Relaxed structures: Ta2FeSi2

Hydrostatic pressure was applied to Ta2FeSi2. The atoms and the lattice relaxed at each pressure.

Ta2FeSi2 (P4/mbm), relaxed in mBEEF (VASP):
{"group": "P4/mbm", "cell": {"a": 5.835, "c": 4.039}, "sites": [["Fe", "2b", 0, 0, 0.5], ["Si", "4h", 0.1426, 0.3574, 0.5], ["Ta", "4g", 0.1621, 0.6622, 0]]}

Ta2FeSi2 (P4/mbm), at 2 GPa, relaxed in r2SCAN (VASP):
{"group": "P4/mbm", "cell": {"a": 5.872, "c": 4.054}, "sites": [["Fe", "2b", 0, 0, 0.5], ["Si", "4h", 0.1422, 0.3578, 0.5], ["Ta", "4g", 0.1628, 0.6628, 0]]}

Ta2FeSi2 (P4/mbm), at 2 GPa, relaxed in PBEsol (GPAW):
{"group": "P4/mbm", "cell": {"a": 5.872, "c": 4.041}, "sites": [["Fe", "2b", 0, 0, 0.5], ["Si", "4h", 0.1422, 0.3578, 0.5], ["Ta", "4g", 0.1631, 0.6631, 0]]}

Ta2FeSi2 (P4/mbm), at 2 GPa, relaxed in mBEEF (VASP):
{"group": "P4/mbm", "cell": {"a": 5.819, "c": 4.026}, "sites": [["Fe", "2b", 0, 0, 0.5], ["Si", "4h", 0.1425, 0.3575, 0.5], ["Ta", "4g", 0.1623, 0.6623, 0]]}

Ta2FeSi2 (P4/mbm), at 4 GPa, relaxed in r2SCAN (VASP):
{"group": "P4/mbm", "cell": {"a": 5.857, "c": 4.042}, "sites": [["Fe", "2b", 0, 0, 0.5], ["Si", "4h", 0.1422, 0.3578, 0.5], ["Ta", "4g", 0.1629, 0.6629, 0]]}

Ta2FeSi2 (P4/mbm), at 4 GPa, relaxed in PBEsol (GPAW):
{"group": "P4/mbm", "cell": {"a": 5.856, "c": 4.029}, "sites": [["Fe", "2b", 0, 0, 0.5], ["Si", "4h", 0.1422, 0.3578, 0.5], ["Ta", "4g", 0.1632, 0.6632, 0]]}

Ta2FeSi2 (P4/mbm), at 4 GPa, relaxed in mBEEF (VASP):
{"group": "P4/mbm", "cell": {"a": 5.805, "c": 4.014}, "sites": [["Fe", "2b", 0, 0, 0.5], ["Si", "4h", 0.1424, 0.3576, 0.5], ["Ta", "4g", 0.1625, 0.6625, 0]]}

Ta2FeSi2 (P4/mbm), at 6 GPa, relaxed in r2SCAN (VASP):
{"group": "P4/mbm", "cell": {"a": 5.842, "c": 4.03}, "sites": [["Fe", "2b", 0, 0, 0.5], ["Si", "4h", 0.1421, 0.3579, 0.5], ["Ta", "4g", 0.1631, 0.6631, 0]]}

Ta2FeSi2 (P4/mbm), at 6 GPa, relaxed in PBEsol (GPAW):
{"group": "P4/mbm", "cell": {"a": 5.841, "c": 4.017}, "sites": [["Fe", "2b", 0, 0, 0.5], ["Si", "4h", 0.1421, 0.3579, 0.5], ["Ta", "4g", 0.1634, 0.6634, 0]]}

Ta2FeSi2 (P4/mbm), at 6 GPa, relaxed in mBEEF (VASP):
{"group": "P4/mbm", "cell": {"a": 5.79, "c": 4.003}, "sites": [["Fe", "2b", 0, 0, 0.5], ["Si", "4h", 0.1424, 0.3576, 0.5], ["Ta", "4g", 0.1627, 0.6627, 0]]}

Ta2FeSi2 (P4/mbm), at 8 GPa, relaxed in r2SCAN (VASP):
{"group": "P4/mbm", "cell": {"a": 5.828, "c": 4.019}, "sites": [["Fe", "2b", 0, 0, 0.5], ["Si", "4h", 0.1421, 0.3579, 0.5], ["Ta", "4g", 0.1632, 0.6632, 0]]}

Ta2FeSi2 (P4/mbm), at 8 GPa, relaxed in PBEsol (GPAW):
{"group": "P4/mbm", "cell": {"a": 5.827, "c": 4.006}, "sites": [["Fe", "2b", 0, 0, 0.5], ["Si", "4h", 0.142, 0.358, 0.5], ["Ta", "4g", 0.1636, 0.6636, 0]]}

Ta2FeSi2 (P4/mbm), at 8 GPa, relaxed in mBEEF (VASP):
{"group": "P4/mbm", "cell": {"a": 5.776, "c": 3.992}, "sites": [["Fe", "2b", 0, 0, 0.5], ["Si", "4h", 0.1423, 0.3577, 0.5], ["Ta", "4g", 0.1629, 0.6629, 0]]}
